Relaxed structures: Hf2AgCu

One point defect at a time was put into Hf2AgCu: Cu vacancy; Hf vacancy (next to 4 Ag, 2 Cu and 8 Hf); B interstitial. The perfect cell has 32 atoms. Its lattice was held, and the atoms relaxed.

Hf2AgCu (P4mm), relaxed in PBEsol:
{"group": "P4mm", "cell": {"a": 3.31, "c": 6.426}, "sites": [["Ag", "1b", 0.5, 0.5, 0.739], ["Cu", "1a", 0, 0, 0.5235], ["Hf", "1a", 0, 0, 0.998], ["Hf", "1b", 0.5, 0.5, 0.2948]]}

A neutral Cu vacancy in Hf2AgCu (P4mm), 32-atom cell, relaxed in r2SCAN:
{"group": "I4mm", "cell": {"a": 9.446, "c": 12.926}, "sites": [["Ag", "8d", 0, 0.2474, 0.3689], ["Ag", "8d", 0, 0.2517, 0.8694], ["Cu", "2a", 0, 0, 0.7614], ["Cu", "4b", 0, 0.5, 0.2607], ["Cu", "8c", 0.2498, 0.2498, 0.7623], ["Hf", "2a", 0, 0, 0.5007], ["Hf", "2a", 0, 0, 0.9939], ["Hf", "4b", 0, 0.5, 0.0004], ["Hf", "8c", 0.2497, 0.2497, 0.499], ["Hf", "8d", 0, 0.2466, 0.1478], ["Hf", "8d", 0, 0.2503, 0.6478]]}

A neutral Cu vacancy in Hf2AgCu (P4mm), 32-atom cell, relaxed in PBEsol:
{"group": "I4mm", "cell": {"a": 9.363, "c": 12.852}, "sites": [["Ag", "8d", 0, 0.2462, 0.3688], ["Ag", "8d", 0, 0.2514, 0.8693], ["Cu", "2a", 0, 0, 0.7613], ["Cu", "4b", 0, 0.5, 0.2613], ["Cu", "8c", 0.2497, 0.2497, 0.7624], ["Hf", "2a", 0, 0, 0.501], ["Hf", "2a", 0, 0, 0.9939], ["Hf", "4b", 0, 0.5, 0], ["Hf", "8c", 0.2498, 0.2498, 0.499], ["Hf", "8d", 0, 0.2461, 0.1479], ["Hf", "8d", 0, 0.2505, 0.6477]]}

A neutral Hf vacancy (next to 4 Ag, 2 Cu and 8 Hf) in Hf2AgCu (P4mm), 32-atom cell, relaxed in r2SCAN:
{"group": "I4mm", "cell": {"a": 9.446, "c": 12.926}, "sites": [["Ag", "8d", 0, 0.2254, 0.879], ["Ag", "8d", 0, 0.2474, 0.3653], ["Cu", "2a", 0, 0, 0.2604], ["Cu", "2a", 0, 0, 0.7522], ["Cu", "4b", 0, 0.5, 0.2638], ["Cu", "8c", 0.25, 0.25, 0.7616], ["Hf", "2a", 0, 0, 0.5047], ["Hf", "4b", 0, 0.5, 0.4966], ["Hf", "8c", 0.2444, 0.2444, 0.4976], ["Hf", "8d", 0, 0.2442, 0.1412], ["Hf", "8d", 0, 0.2533, 0.6511]]}

A neutral Hf vacancy (next to 4 Ag, 2 Cu and 8 Hf) in Hf2AgCu (P4mm), 32-atom cell, relaxed in PBEsol:
{"group": "I4mm", "cell": {"a": 9.363, "c": 12.852}, "sites": [["Ag", "8d", 0, 0.2259, 0.8787], ["Ag", "8d", 0, 0.2471, 0.3654], ["Cu", "2a", 0, 0, 0.2605], ["Cu", "2a", 0, 0, 0.7522], ["Cu", "4b", 0, 0.5, 0.2645], ["Cu", "8c", 0.2499, 0.2499, 0.7619], ["Hf", "2a", 0, 0, 0.5046], ["Hf", "4b", 0, 0.5, 0.4964], ["Hf", "8c", 0.2447, 0.2447, 0.4975], ["Hf", "8d", 0, 0.2444, 0.1411], ["Hf", "8d", 0, 0.2535, 0.651]]}

A neutral B interstitial in Hf2AgCu (P4mm), 32-atom cell, relaxed in r2SCAN:
{"group": "I4mm", "cell": {"a": 9.446, "c": 12.926}, "sites": [["Ag", "2a", 0, 0, 0.3792], ["Ag", "2a", 0, 0, 0.8438], ["Ag", "4b", 0, 0.5, 0.3675], ["Ag", "8c", 0.2495, 0.2495, 0.3683], ["B", "2a", 0, 0, 0.0059], ["Cu", "8d", 0, 0.2537, 0.7587], ["Cu", "8d", 0, 0.255, 0.2619], ["Hf", "2a", 0, 0, 0.1704], ["Hf", "2a", 0, 0, 0.6349], ["Hf", "4b", 0, 0.5, 0.1448], ["Hf", "8c", 0.2457, 0.2457, 0.6484], ["Hf", "8d", 0, 0.2492, 0.9964], ["Hf", "8d", 0, 0.2544, 0.4958]]}

A neutral B interstitial in Hf2AgCu (P4mm), 32-atom cell, relaxed in PBEsol:
{"group": "I4mm", "cell": {"a": 9.363, "c": 12.852}, "sites": [["Ag", "2a", 0, 0, 0.3793], ["Ag", "2a", 0, 0, 0.8442], ["Ag", "4b", 0, 0.5, 0.3673], ["Ag", "8c", 0.2497, 0.2497, 0.3682], ["B", "2a", 0, 0, 0.0056], ["Cu", "8d", 0, 0.2535, 0.7586], ["Cu", "8d", 0, 0.2549, 0.2625], ["Hf", "2a", 0, 0, 0.1704], ["Hf", "2a", 0, 0, 0.6351], ["Hf", "4b", 0, 0.5, 0.1449], ["Hf", "8c", 0.2463, 0.2463, 0.6481], ["Hf", "8d", 0, 0.2497, 0.9961], ["Hf", "8d", 0, 0.2544, 0.496]]}
